Relaxed structures: BeF2

In BeF2, one Be atom in 9 was replaced by B or Cu. All runs used one cell of 27 atoms, in which the atoms and the lattice relaxed.

B substituting for Be in BeF2 (P6222), 1 in 9, relaxed in r2SCAN (VASP):
27
Lattice="2.4127 4.202 -5.3281 2.4443 -4.2337 -5.3388 -4.8454 0.0115 -5.3281" pbc="T T T"
B -1.195 2.107 -12.437
F -1.443 0.937 -11.685
F 1.527 -0.908 -11.468
Be 2.475 0 -10.641
F -1.555 -0.921 -9.912
F -1.021 -3.424 -9.778
F 3.441 -0.848 -9.778
F 1.595 0.853 -9.664
Be -1.193 -2.101 -9.006
Be 1.154 2.028 -8.824
F 2.432 -2.475 -8.088
F -0.018 -1.799 -8.106
F -2.527 -2.373 -7.979
F -2.385 2.397 -7.974
F 2.513 2.466 -7.861
F 0.074 1.701 -7.813
Be 1.217 -2.114 -7.201
Be -1.212 2.093 -7.016
F 1.52 -0.804 -6.405
F 0.894 -3.282 -6.243
F -3.309 -1.02 -6.239
F -1.556 0.866 -6.112
Be 2.344 -0.033 -5.394
Be -2.406 0 -5.212
F 1.546 0.937 -4.554
F -1.565 -0.905 -4.305
Be 1.248 2.126 -3.577

B substituting for Be in BeF2 (P6222), 1 in 9, relaxed in PBEsol (VASP):
27
Lattice="2.4263 4.2213 -5.3449 2.454 -4.2504 -5.3554 -4.869 0.0094 -5.3449" pbc="T T T"
B -1.202 2.115 -12.476
F -1.457 0.953 -11.702
F 1.527 -0.906 -11.528
Be 2.474 -0.008 -10.681
F -1.546 -0.906 -9.907
F -1.001 -3.423 -9.809
F 3.426 -0.867 -9.809
F 1.583 0.853 -9.717
Be -1.189 -2.108 -9.013
Be 1.167 2.045 -8.874
F 2.443 -2.492 -8.09
F -0.017 -1.802 -8.097
F -2.534 -2.405 -7.988
F -2.405 2.42 -8.011
F 0.064 1.726 -7.875
F 2.533 2.466 -7.905
Be 1.226 -2.128 -7.199
Be -1.22 2.109 -7.064
F 1.536 -0.825 -6.387
F 0.904 -3.31 -6.252
F -3.339 -1.01 -6.274
F -1.559 0.869 -6.166
Be 2.365 -0.03 -5.388
Be -2.41 0.006 -5.25
F 1.541 0.927 -4.546
F -1.548 -0.904 -4.356
Be 1.24 2.129 -3.581

Cu substituting for Be in BeF2 (P6222), 1 in 9, spin-polarized, relaxed in r2SCAN (VASP) (doubtful):
27
Lattice="2.6352 4.3049 -4.8352 2.4746 -4.2862 -4.8973 -5.0457 -0.1297 -4.8352" pbc="T T T"
Cu -1.163 2.046 -11.31
F -1.637 0.299 -10.781
F 1.924 -1.011 -10.513
Be 2.782 0.033 -9.767
F -1.14 -3.582 -8.923
F 3.863 -0.693 -8.923
F -2.082 -1.228 -8.762
F 1.901 0.858 -8.783
Be -1.254 -2.321 -8.036
Be 1.161 1.977 -8.02
F 0.154 -1.767 -7.751
F 2.617 -2.213 -7.333
F -0.053 1.399 -7.257
F -2.402 2.312 -7.025
F 2.132 2.64 -7.004
F -1.987 -2.722 -6.727
Be 1.231 -2.04 -6.678
Be -1.094 1.987 -6.271
F -3.294 -0.458 -6.222
F 0.858 -3.335 -5.924
F 1.241 -0.844 -5.692
F -1.396 0.918 -5.198
Be 2.349 -0.082 -4.929
Be -2.581 -0.024 -4.913
F -2.048 -1.288 -4.187
F 1.75 1.119 -4.166
Be 1.476 2.294 -3.183

Cu substituting for Be in BeF2 (P6222), 1 in 9, spin-polarized, relaxed in PBEsol (VASP):
27
Lattice="2.648 4.3608 -4.9082 2.4864 -4.3066 -4.9401 -5.1006 -0.1129 -4.9082" pbc="T T T"
Cu -1.199 2.105 -11.467
F -1.664 0.353 -10.948
F 1.797 -0.914 -10.665
Be 2.707 0.056 -9.871
F -1.134 -3.56 -9.028
F 3.731 -0.752 -9.028
F -1.984 -1.155 -8.884
F 1.859 0.926 -8.893
Be -1.248 -2.298 -8.129
Be 1.17 2.084 -8.129
F 0.169 -1.801 -7.76
F 2.623 -2.345 -7.392
F -0.09 1.555 -7.395
F -2.479 2.382 -7.192
F 2.152 2.691 -7.077
F -2.042 -2.706 -6.848
Be 1.257 -2.113 -6.7
Be -1.171 2.092 -6.417
F -3.335 -0.467 -6.269
F 0.853 -3.39 -5.925
F 1.332 -0.907 -5.722
F -1.445 0.995 -5.357
Be 2.42 -0.081 -4.988
Be -2.584 0.016 -4.988
F -1.962 -1.193 -4.233
F 1.762 1.094 -4.224
Be 1.432 2.264 -3.246
